Relaxed structures: BaBiO3

In BaBiO3, one Bi atom in 8 (site 2 of 2) was replaced by P, Se or Sn. All runs used one cell of 40 atoms, in which the atoms and the lattice relaxed.

BaBiO3 (R3), relaxed in HSE06:
{"group": "R3", "cell": {"a": 6.092, "c": 16.849}, "sites": [["Ba", "3a", 0, 0, 0.0002], ["Ba", "3a", 0, 0, 0.2603], ["Bi", "3a", 0, 0, 0.4737], ["Bi", "3a", 0, 0, 0.7846], ["O", "9b", 0.0654, 0.3894, 0.5287], ["O", "9b", 0.0795, 0.7419, 0.3864]]}

BaBiO3 (R3), relaxed in r2SCAN+D3(BJ)-ATM:
{"group": "R3", "cell": {"a": 6.108, "c": 16.719}, "sites": [["Ba", "3a", 0, 0, 0.0015], ["Ba", "3a", 0, 0, 0.2607], ["Bi", "3a", 0, 0, 0.4753], ["Bi", "3a", 0, 0, 0.7836], ["O", "9b", 0.0664, 0.3882, 0.5295], ["O", "9b", 0.0807, 0.745, 0.3848]]}

P substituting for Bi (site 2 of 2) in BaBiO3 (R3), 1 in 8, relaxed in HSE06:
{"group": "R3", "cell": {"a": 11.944, "c": 16.609}, "sites": [["Ba", "3a", 0, 0, 0.0138], ["Ba", "3a", 0, 0, 0.7287], ["Ba", "9b", 0.0016, 0.5, 0.7434], ["Ba", "9b", 0.0385, 0.5186, 0.9843], ["Bi", "3a", 0, 0, 0.5173], ["Bi", "9b", 0.165, 0.3393, 0.5463], ["Bi", "9b", 0.1666, 0.828, 0.8576], ["O", "9b", 0.0181, 0.2244, 0.9455], ["O", "9b", 0.0196, 0.1667, 0.5999], ["O", "9b", 0.0415, 0.8361, 0.4655], ["O", "9b", 0.0429, 0.3602, 0.4635], ["O", "9b", 0.0544, 0.6821, 0.6221], ["O", "9b", 0.0644, 0.9275, 0.1621], ["O", "9b", 0.1401, 0.0647, 0.2836], ["O", "9b", 0.1665, 0.6821, 0.4801], ["P", "3a", 0, 0, 0.2221]]}

P substituting for Bi (site 2 of 2) in BaBiO3 (R3), 1 in 8, relaxed in PBEsol:
{"group": "R3", "cell": {"a": 11.936, "c": 16.426}, "sites": [["Ba", "3a", 0, 0, 0.0163], ["Ba", "3a", 0, 0, 0.731], ["Ba", "9b", 0.0336, 0.5161, 0.9866], ["Ba", "9b", 0.1664, 0.8331, 0.0759], ["Bi", "3a", 0, 0, 0.5193], ["Bi", "9b", 0.165, 0.3394, 0.5462], ["Bi", "9b", 0.1677, 0.8237, 0.8569], ["O", "9b", 0.0176, 0.2169, 0.9456], ["O", "9b", 0.0229, 0.1698, 0.606], ["O", "9b", 0.0403, 0.3575, 0.4615], ["O", "9b", 0.0409, 0.8431, 0.4644], ["O", "9b", 0.0499, 0.6745, 0.6203], ["O", "9b", 0.0611, 0.9232, 0.1636], ["O", "9b", 0.1404, 0.0628, 0.287], ["O", "9b", 0.1553, 0.6827, 0.47], ["P", "3a", 0, 0, 0.2256]]}

P substituting for Bi (site 2 of 2) in BaBiO3 (R3), 1 in 8, relaxed in r2SCAN:
{"group": "R3", "cell": {"a": 11.981, "c": 16.56}, "sites": [["Ba", "3a", 0, 0, 0.0127], ["Ba", "3a", 0, 0, 0.7275], ["Ba", "9b", 0.0003, 0.499, 0.7434], ["Ba", "9b", 0.0363, 0.5172, 0.9842], ["Bi", "3a", 0, 0, 0.5145], ["Bi", "9b", 0.1651, 0.3402, 0.5467], ["Bi", "9b", 0.1674, 0.8267, 0.8564], ["O", "9b", 0.018, 0.1649, 0.599], ["O", "9b", 0.0192, 0.226, 0.9462], ["O", "9b", 0.043, 0.8366, 0.4645], ["O", "9b", 0.0447, 0.3634, 0.4615], ["O", "9b", 0.056, 0.6823, 0.6242], ["O", "9b", 0.0659, 0.9287, 0.1635], ["O", "9b", 0.1401, 0.0656, 0.2859], ["O", "9b", 0.1656, 0.6807, 0.4795], ["P", "3a", 0, 0, 0.2241]]}

P substituting for Bi (site 2 of 2) in BaBiO3 (R3), 1 in 8, relaxed in r2SCAN+D3(BJ)-ATM:
{"group": "R3", "cell": {"a": 11.948, "c": 16.46}, "sites": [["Ba", "3a", 0, 0, 0.0104], ["Ba", "3a", 0, 0, 0.7264], ["Ba", "9b", 0.0359, 0.5169, 0.9838], ["Ba", "9b", 0.1654, 0.3334, 0.0767], ["Bi", "3a", 0, 0, 0.5123], ["Bi", "9b", 0.165, 0.3406, 0.5472], ["Bi", "9b", 0.1681, 0.8266, 0.8553], ["O", "9b", 0.0158, 0.1631, 0.5973], ["O", "9b", 0.0203, 0.2289, 0.9465], ["O", "9b", 0.0439, 0.8351, 0.4641], ["O", "9b", 0.0459, 0.3656, 0.4604], ["O", "9b", 0.0582, 0.6853, 0.6269], ["O", "9b", 0.0677, 0.9304, 0.1635], ["O", "9b", 0.1403, 0.0665, 0.2865], ["O", "9b", 0.1682, 0.6799, 0.482], ["P", "3a", 0, 0, 0.2244]]}

Se substituting for Bi (site 2 of 2) in BaBiO3 (R3), 1 in 8, spin-polarized, relaxed in HSE06:
{"group": "R3", "cell": {"a": 12.311, "c": 17.164}, "sites": [["Ba", "3a", 0, 0, 0.744], ["Ba", "3a", 0, 0, 0.9911], ["Ba", "9b", 0.0087, 0.4981, 0.9817], ["Ba", "9b", 0.1464, 0.8079, 0.0768], ["Bi", "3a", 0, 0, 0.5352], ["Bi", "9b", 0.0023, 0.4837, 0.5345], ["Bi", "9b", 0.0109, 0.4982, 0.2133], ["O", "9b", 0.039, 0.8679, 0.4721], ["O", "9b", 0.0424, 0.3499, 0.1754], ["O", "9b", 0.0432, 0.6788, 0.6014], ["O", "9b", 0.0457, 0.1643, 0.6201], ["O", "9b", 0.1248, 0.1158, 0.1357], ["O", "9b", 0.1415, 0.4698, 0.608], ["O", "9b", 0.1932, 0.4551, 0.9568], ["O", "9b", 0.1945, 0.7592, 0.4535], ["Se", "3a", 0, 0, 0.1858]]}

Se substituting for Bi (site 2 of 2) in BaBiO3 (R3), 1 in 8, spin-polarized, relaxed in PBEsol:
{"group": "R3", "cell": {"a": 12.243, "c": 16.861}, "sites": [["Ba", "3a", 0, 0, 0.7432], ["Ba", "3a", 0, 0, 0.9931], ["Ba", "9b", 0.0154, 0.5003, 0.9823], ["Ba", "9b", 0.1449, 0.8074, 0.0749], ["Bi", "3a", 0, 0, 0.5329], ["Bi", "9b", 0.0093, 0.4947, 0.2145], ["Bi", "9b", 0.1558, 0.3339, 0.8648], ["O", "9b", 0.0008, 0.1974, 0.9458], ["O", "9b", 0.0408, 0.1624, 0.6214], ["O", "9b", 0.041, 0.3459, 0.1728], ["O", "9b", 0.0416, 0.6774, 0.6044], ["O", "9b", 0.0437, 0.8696, 0.4679], ["O", "9b", 0.1249, 0.119, 0.1369], ["O", "9b", 0.1921, 0.7527, 0.4539], ["O", "9b", 0.202, 0.0731, 0.2882], ["Se", "3a", 0, 0, 0.1918]]}

Se substituting for Bi (site 2 of 2) in BaBiO3 (R3), 1 in 8, spin-polarized, relaxed in r2SCAN:
{"group": "R3", "cell": {"a": 12.322, "c": 17.042}, "sites": [["Ba", "3a", 0, 0, 0.7435], ["Ba", "3a", 0, 0, 0.9914], ["Ba", "9b", 0.0158, 0.501, 0.9824], ["Ba", "9b", 0.1436, 0.8064, 0.0763], ["Bi", "3a", 0, 0, 0.5336], ["Bi", "9b", 0.0015, 0.487, 0.5326], ["Bi", "9b", 0.0106, 0.4954, 0.2142], ["O", "9b", 0.0415, 0.3462, 0.1747], ["O", "9b", 0.0428, 0.1637, 0.621], ["O", "9b", 0.0436, 0.8712, 0.4692], ["O", "9b", 0.0441, 0.6793, 0.6027], ["O", "9b", 0.1249, 0.1163, 0.1361], ["O", "9b", 0.137, 0.4693, 0.6107], ["O", "9b", 0.1945, 0.7582, 0.4538], ["O", "9b", 0.202, 0.4592, 0.9554], ["Se", "3a", 0, 0, 0.1882]]}

Se substituting for Bi (site 2 of 2) in BaBiO3 (R3), 1 in 8, spin-polarized, relaxed in r2SCAN+D3(BJ)-ATM:
{"group": "R3", "cell": {"a": 12.288, "c": 16.903}, "sites": [["Ba", "3a", 0, 0, 0.7443], ["Ba", "3a", 0, 0, 0.9923], ["Ba", "9b", 0.0169, 0.5013, 0.9823], ["Ba", "9b", 0.1427, 0.8052, 0.0758], ["Bi", "3a", 0, 0, 0.5336], ["Bi", "9b", 0.001, 0.4877, 0.5313], ["Bi", "9b", 0.0103, 0.495, 0.2145], ["O", "9b", 0.0002, 0.1971, 0.9442], ["O", "9b", 0.0408, 0.346, 0.1735], ["O", "9b", 0.0427, 0.1643, 0.6218], ["O", "9b", 0.0442, 0.679, 0.6033], ["O", "9b", 0.0445, 0.8723, 0.4687], ["O", "9b", 0.1234, 0.1181, 0.1374], ["O", "9b", 0.1924, 0.7561, 0.4537], ["O", "9b", 0.2033, 0.4605, 0.9545], ["Se", "3a", 0, 0, 0.1905]]}

Sn substituting for Bi (site 2 of 2) in BaBiO3 (R3), 1 in 8, spin-polarized, relaxed in HSE06:
{"group": "R3", "cell": {"a": 12.079, "c": 16.983}, "sites": [["Ba", "3a", 0, 0, 0.0008], ["Ba", "3a", 0, 0, 0.7454], ["Ba", "9b", 0.003, 0.4945, 0.9831], ["Ba", "9b", 0.1552, 0.8142, 0.0701], ["Bi", "3a", 0, 0, 0.5311], ["Bi", "9b", 0.0066, 0.4921, 0.2177], ["Bi", "9b", 0.1676, 0.3482, 0.8576], ["O", "9b", 0.0356, 0.6726, 0.6018], ["O", "9b", 0.043, 0.3455, 0.1752], ["O", "9b", 0.046, 0.8702, 0.4691], ["O", "9b", 0.0499, 0.1638, 0.6217], ["O", "9b", 0.1244, 0.4552, 0.6213], ["O", "9b", 0.1421, 0.1299, 0.1337], ["O", "9b", 0.1675, 0.0567, 0.2759], ["O", "9b", 0.1952, 0.7534, 0.4589], ["Sn", "3a", 0, 0, 0.2086]]}

Sn substituting for Bi (site 2 of 2) in BaBiO3 (R3), 1 in 8, spin-polarized, relaxed in PBEsol:
{"group": "R3", "cell": {"a": 12.073, "c": 16.803}, "sites": [["Ba", "3a", 0, 0, 0.0006], ["Ba", "3a", 0, 0, 0.7452], ["Ba", "9b", 0.0067, 0.4944, 0.9841], ["Ba", "9b", 0.1543, 0.8131, 0.0695], ["Bi", "3a", 0, 0, 0.531], ["Bi", "9b", 0.0062, 0.492, 0.218], ["Bi", "9b", 0.1695, 0.3462, 0.8567], ["O", "9b", 0.0006, 0.2098, 0.9559], ["O", "9b", 0.033, 0.6718, 0.6041], ["O", "9b", 0.0411, 0.3447, 0.1729], ["O", "9b", 0.0469, 0.1624, 0.6235], ["O", "9b", 0.0482, 0.8709, 0.4666], ["O", "9b", 0.1416, 0.131, 0.1321], ["O", "9b", 0.1678, 0.0586, 0.2776], ["O", "9b", 0.1886, 0.7447, 0.4586], ["Sn", "3a", 0, 0, 0.2091]]}

Sn substituting for Bi (site 2 of 2) in BaBiO3 (R3), 1 in 8, spin-polarized, relaxed in r2SCAN:
{"group": "R3", "cell": {"a": 12.113, "c": 16.965}, "sites": [["Ba", "3a", 0, 0, 0.0001], ["Ba", "3a", 0, 0, 0.7458], ["Ba", "9b", 0.0048, 0.4944, 0.9837], ["Ba", "9b", 0.1548, 0.8129, 0.0696], ["Bi", "3a", 0, 0, 0.5312], ["Bi", "9b", 0.0065, 0.4918, 0.2181], ["Bi", "9b", 0.1688, 0.3479, 0.8565], ["O", "9b", 0.0349, 0.6714, 0.6022], ["O", "9b", 0.0428, 0.3451, 0.1749], ["O", "9b", 0.0486, 0.8726, 0.4677], ["O", "9b", 0.051, 0.1639, 0.6232], ["O", "9b", 0.123, 0.4552, 0.6223], ["O", "9b", 0.1414, 0.1302, 0.1331], ["O", "9b", 0.1674, 0.0582, 0.2761], ["O", "9b", 0.1922, 0.7504, 0.4588], ["Sn", "3a", 0, 0, 0.2087]]}

Sn substituting for Bi (site 2 of 2) in BaBiO3 (R3), 1 in 8, spin-polarized, relaxed in r2SCAN+D3(BJ)-ATM:
{"group": "R3", "cell": {"a": 12.086, "c": 16.869}, "sites": [["Ba", "3a", 0, 0, 0.7463], ["Ba", "3a", 0, 0, 0.9993], ["Ba", "9b", 0.0059, 0.4943, 0.9842], ["Ba", "9b", 0.1537, 0.812, 0.0694], ["Bi", "3a", 0, 0, 0.5313], ["Bi", "9b", 0.0067, 0.4919, 0.2184], ["Bi", "9b", 0.1685, 0.3476, 0.8558], ["O", "9b", 0.0345, 0.6717, 0.6025], ["O", "9b", 0.0424, 0.3448, 0.1743], ["O", "9b", 0.0491, 0.8732, 0.4674], ["O", "9b", 0.0504, 0.1638, 0.6239], ["O", "9b", 0.1224, 0.4549, 0.6228], ["O", "9b", 0.1416, 0.1295, 0.1322], ["O", "9b", 0.1675, 0.0587, 0.2761], ["O", "9b", 0.1917, 0.7499, 0.4589], ["Sn", "3a", 0, 0, 0.2086]]}
